ZrTiNb4Cd2 (Pmmm)

This crystal was built from TiNb2Sn (P42/mmc) by replacing Sn by Cd, then making a 2 + 2 superlattice of Ti and Zr (001) planes.

The geometry is from r2SCAN (500 eV cutoff) under symmetry constraints. Values from the hybrid HSE06, PBEsol and the machine-learned potential SevenNet-l3i5 follow a separate relaxation.

Computing times, on virtual CPUs of a shared AMD EPYC server
Method | k-points | One run
r2SCAN | 6×6×3 | 2.5 min on 1 CPU
PBEsol | 6×6×3 | 74 s on 1 CPU
r2SCAN+D3(BJ)-ATM | 6×6×3 | 62 s on 2 CPUs
HSE06 | 6×6×3 | 78 s on 8 CPUs
HISS | 6×6×3 | 3.2 min on 8 CPUs
SevenNet-l3i5 | n/a | under 1 s on 1 CPU
One run is the wall time to compute the 16-atom cell from scratch, at fixed geometry with those k-points, plus any analysis of its bands, orbitals and charges, which differs between methods.

HSE06 tends to make a metal's bands too wide and its moments too large, so a GGA is often nearer to measurement. The density of states is a broadened average over interpolated bands, and can be 20% or more from the value at the Fermi level itself.

Property | Method and value
Formation energy (eV/atom) | r2SCAN gives 0.098, HSE06 gives 0.140, PBEsol gives 0.088, SevenNet-l3i5 gives 0.073
Volume per atom (Å³) | r2SCAN gives 18.80, HSE06 gives 18.67, PBEsol gives 18.27, SevenNet-l3i5 gives 19.28
Bulk modulus (GPa) | SevenNet-l3i5 gives 145
Density of states within 0.4 eV of E_F (states/eV per atom) | r2SCAN gives 1.12, HSE06 gives 0.86, PBEsol gives 1.17

It has no band gap in r2SCAN, and the states at the Fermi level are mainly Nb d. It has none in HSE06 or HISS either.

At 0 K, PBEsol finds it unstable, with imaginary vibration at the zone centre (down to 47i cm⁻¹). In r2SCAN it is unstable against its elements.

The crystal is orthorhombic, Pmmm (No. 47), with a = 5.265 Å, b = 5.297 Å, c = 10.788 Å. Its sites are Zr 2q (0, 0, 0.3680); Ti 2q (0, 0, 0.1161); Nb 2p (1/2, 0.246, 1/2), 2o (1/2, 0.245, 0), 4x (0.248, 1/2, 0.2478); Cd 2s (1/2, 0, 0.2445), 1g (0, 1/2, 1/2), 1e (0, 1/2, 0).